Relaxed structures: ScInGa2O6

One point defect at a time was put into ScInGa2O6: In-on-Sc antisite; Ga-on-In antisite; O interstitial. The perfect cell has 40 atoms. Its lattice was held, and the atoms relaxed.

A neutral In-on-Sc antisite in ScInGa2O6 (R3), 40-atom cell, relaxed in PBEsol (Quantum ESPRESSO):
{"group": "R3", "cell": {"a": 10.425, "c": 13.769}, "sites": [["Ga", "3a", 0, 0, 0.1464], ["Ga", "3a", 0, 0, 0.6443], ["Ga", "9b", 0.0016, 0.5009, 0.1465], ["Ga", "9b", 0.1668, 0.3348, 0.9782], ["In", "3a", 0, 0, 0.3623], ["In", "3a", 0, 0, 0.8631], ["In", "9b", 0.0001, 0.5004, 0.3631], ["O", "9b", 0.0218, 0.8467, 0.5799], ["O", "9b", 0.0221, 0.3468, 0.5799], ["O", "9b", 0.0283, 0.1779, 0.0816], ["O", "9b", 0.0289, 0.6784, 0.0821], ["O", "9b", 0.1486, 0.676, 0.5809], ["O", "9b", 0.1505, 0.472, 0.082], ["O", "9b", 0.1571, 0.1445, 0.2468], ["O", "9b", 0.1582, 0.0185, 0.7472], ["Sc", "9b", 0.0001, 0.5001, 0.8598]]}

A neutral Ga-on-In antisite in ScInGa2O6 (R3), 40-atom cell, relaxed in PBEsol (Quantum ESPRESSO):
{"group": "R3", "cell": {"a": 10.425, "c": 13.769}, "sites": [["Ga", "3a", 0, 0, 0.1476], ["Ga", "3a", 0, 0, 0.3555], ["Ga", "3a", 0, 0, 0.644], ["Ga", "9b", 0.0047, 0.5024, 0.1444], ["Ga", "9b", 0.1682, 0.8304, 0.9779], ["In", "9b", 0.1665, 0.3338, 0.6948], ["O", "9b", 0.0202, 0.3453, 0.5795], ["O", "9b", 0.0227, 0.8462, 0.5812], ["O", "9b", 0.027, 0.6792, 0.0831], ["O", "9b", 0.0284, 0.18, 0.0833], ["O", "9b", 0.1508, 0.143, 0.2511], ["O", "9b", 0.152, 0.6736, 0.5806], ["O", "9b", 0.1577, 0.0186, 0.7488], ["O", "9b", 0.1643, 0.4863, 0.0803], ["Sc", "3a", 0, 0, 0.8598], ["Sc", "9b", 0.1666, 0.832, 0.1926]]}

A neutral O interstitial in ScInGa2O6 (R3), 40-atom cell, relaxed in PBEsol (Quantum ESPRESSO):
41
Lattice="0 -6.0188 -4.5897 -5.2124 3.0094 -4.5897 5.2124 3.0094 -4.5897" pbc="T T T"
Ga 0.011 -0.002 -11.769
O -0.884 -1.31 -10.356
O 1.527 -0.106 -10.353
O -0.66 1.447 -10.393
Ga -2.61 -1.532 -9.476
Ga 0.024 3.025 -9.492
Ga 2.396 -1.554 -9.386
In -0.061 0.051 -8.798
O 3.495 -2.785 -8.059
O 3.255 -0.156 -8.122
O 0.892 1.762 -8.065
O -1.528 2.836 -8.084
O 0.648 4.412 -8.062
O -1.689 -2.765 -8.038
O -4.113 -1.649 -8.026
O 1.057 -1.585 -8.016
O -1.962 -0.12 -7.995
Ga 0.063 -2.962 -7.25
Ga 2.584 1.454 -7.196
Ga -2.572 1.494 -7.119
Sc -2.586 -1.522 -6.485
Sc 2.662 -1.517 -6.496
Sc -0.041 3.015 -6.548
O -1.562 -4.824 -6.16
O -0.3 -4.21 -5.799
O -0.639 -1.622 -5.811
O -3.492 0.197 -5.784
O 1.729 0.17 -5.831
O 4.171 1.342 -5.831
O -1.035 1.382 -5.79
O -3.273 2.902 -5.769
O 1.704 -3.077 -5.722
O 1.768 2.833 -5.724
Ga 0.01 -0.007 -4.975
In 2.609 1.468 -4.218
In 0.05 -2.948 -4.091
In -2.561 1.466 -4.135
O -1.531 -0.306 -3.603
O 0.975 -1.224 -3.482
O 0.618 1.384 -3.529
Sc 0.029 -0.082 -2.019
